Computed properties of YInRu2O7 (Imma)

YInRu2O7 was built from Y2Ir2O7 (Fd-3m) by replacing 50% of the Y by In in an ordered pattern, then replacing Ir by Ru.

Our DFT code relaxed the cell in r2SCAN, with our DFT code's soft PAW datasets, plane waves to 500 eV, Gaussian smearing of 0.1 eV. A copy was also relaxed with PBEsol (our DFT code) and the machine-learned potential SevenNet-l3i5.

Computing times, on virtual CPUs of a shared AMD EPYC server
Method | k-points | One run
r2SCAN (our DFT code) | 6×6×6 | 3.3 min on 4 CPUs
PBEsol (our DFT code) | 6×6×6 | 89 s on 2 CPUs
r2SCAN+rVV10 (our DFT code) | 6×6×6 | 2 min on 2 CPUs
v2-sregTM (VASP) | 6×6×6 | not given
HSE06 (our DFT code) | 6×6×6 | 2.7 min on 16 CPUs
HISS (our DFT code) | 6×6×6 | 2.8 min on 16 CPUs
SevenNet-l3i5 | n/a | under 1 s on 1 CPU
One run is the wall time to compute the 22-atom cell from scratch, at fixed geometry with those k-points, plus any analysis of its bands, orbitals and charges, which differs between methods.

r2SCAN tends to overstate a metal's moments. r2SCAN often misses the gap of magnetic compounds like this one. Bulk YInRu2O7 was computed with parallel spins. At its relaxed geometry under PBEsol, the lower of two antiparallel starts ends about 40 meV per magnetic atom lower, so the moment, gap and stability given are not the ground state's. That test may not hold for r2SCAN, which finds much larger moments.

Property | r2SCAN | PBEsol | SevenNet-l3i5
Formation energy (eV/atom) | −1.941 | n/a | −1.658
Spin moment per atom (μB) | 0.36 | 0.19 | n/a
Volume per atom (Å³) | 11.62 | n/a | 12.01
Bulk modulus (GPa) | 209 | n/a | 168

It has no band gap in r2SCAN, and the states at the Fermi level are mainly Ru d.

At 0 K, SevenNet-l3i5 finds no imaginary vibration at the zone centre.

{"space_group": "Imma (No. 74)", "abc_angstrom": [7.058, 7.199, 10.065], "angles": [90, 90, 90], "sites": [["O", "4e", 0, 0.25, 0.6323], ["O", "16j", 0.2109, 0.0363, 0.1266], ["O", "4e", 0, 0.75, 0.0853], ["O", "4e", 0, 0.25, 0.34], ["In", "4d", 0.25, 0.25, 0.75], ["Y", "4b", 0, 0, 0.5], ["Ru", "4c", 0.25, 0.25, 0.25], ["Ru", "4a", 0, 0, 0]]}